Orthorhombic Ba4Sr6PdAu from first principles

This crystal was derived from Ba2Sr3Pd (Immm) by making a 1 + 1 superlattice of Pd and Pt (001) planes (on the ordered crystal's own axes), then replacing Pt by Au.

Method
We optimised the atoms and lattice with plane-wave PBEsol in GPAW, keeping the symmetry. For comparison we relaxed it with the machine-learned potential MACE-MPA-0.

Computing times, on virtual CPUs of a shared Intel Xeon server
Method | k-points | One run
PBEsol (GPAW) | 7×5×2 | 4.9 min on 8 CPUs
MACE-MPA-0 | n/a | under 1 s on 1 CPU
One run is the wall time to compute the 12-atom cell from scratch, at fixed geometry with those k-points, plus any analysis of its bands, orbitals and charges, which differs between methods.

The density of states is a broadened average over interpolated bands, and can be 20% or more from the value at the Fermi level itself.

Structure
{"space_group": "Pmmm (No. 47)", "abc_angstrom": [4.398, 6.048, 21.888], "angles": [90, 90, 90], "sites": [["Sr", "1a", 0, 0, 0], ["Sr", "1h", 0.5, 0.5, 0.5], ["Sr", "2q", 0, 0, 0.407], ["Sr", "2t", 0.5, 0.5, 0.0984], ["Au", "1e", 0, 0.5, 0], ["Pd", "1d", 0.5, 0, 0.5], ["Ba", "2q", 0, 0, 0.201], ["Ba", "2t", 0.5, 0.5, 0.3049]]}

Stability
At 0 K, MACE-MPA-0 finds no imaginary vibration in a supercell of 48 atoms.

Properties
Property | PBEsol | MACE-MPA-0
Formation energy (eV/atom) | −0.225 | −0.251
Volume per atom (Å³) | 48.51 | 50.76
Bulk modulus (GPa) | n/a | 14
Density of states within 0.4 eV of E_F (states/eV per atom) | 1.10 | n/a

It has no band gap in PBEsol.